Relaxed structures: Ti3HfCN3

One point defect at a time was put into Ti3HfCN3: N-on-C antisite; Ti-on-Hf antisite. The perfect cell has 32 atoms. Its lattice was held, and the atoms relaxed.

A neutral N-on-C antisite in Ti3HfCN3 (R3m), 32-atom cell, relaxed in PBE (VASP):
{"group": "R3m", "cell": {"a": 6.168, "c": 30.053}, "sites": [["C", "9b", 0.1667, 0.3334, 0.3322], ["Hf", "3a", 0, 0, 0.1253], ["Hf", "9b", 0.167, 0.3339, 0.4588], ["N", "3a", 0, 0, 0.2506], ["N", "3a", 0, 0, 0.5028], ["N", "3a", 0, 0, 0.748], ["N", "3a", 0, 0, 0.9989], ["N", "9b", 0.0006, 0.5003, 0.7484], ["N", "9b", 0.1667, 0.3334, 0.8361], ["N", "9b", 0.1671, 0.3343, 0.5834], ["Ti", "3a", 0, 0, 0.3721], ["Ti", "3a", 0, 0, 0.6249], ["Ti", "3a", 0, 0, 0.8774], ["Ti", "9b", 0.002, 0.501, 0.8772], ["Ti", "9b", 0.0032, 0.5016, 0.3718], ["Ti", "9b", 0.1681, 0.3362, 0.9587]]}

A neutral Ti-on-Hf antisite in Ti3HfCN3 (R3m), 32-atom cell, relaxed in PBE (VASP):
{"group": "R3m", "cell": {"a": 6.168, "c": 30.053}, "sites": [["C", "3a", 0, 0, 0.9991], ["C", "9b", 0.0004, 0.5002, 0.9992], ["Hf", "9b", 0.1667, 0.3333, 0.4586], ["N", "3a", 0, 0, 0.2498], ["N", "3a", 0, 0, 0.5024], ["N", "3a", 0, 0, 0.7488], ["N", "9b", 0.0044, 0.5022, 0.7493], ["N", "9b", 0.1671, 0.3343, 0.5829], ["N", "9b", 0.1684, 0.3367, 0.8354], ["Ti", "3a", 0, 0, 0.1264], ["Ti", "3a", 0, 0, 0.3718], ["Ti", "3a", 0, 0, 0.6251], ["Ti", "3a", 0, 0, 0.8774], ["Ti", "9b", 0.0052, 0.5026, 0.8764], ["Ti", "9b", 0.1668, 0.3336, 0.9586], ["Ti", "9b", 0.168, 0.336, 0.706]]}
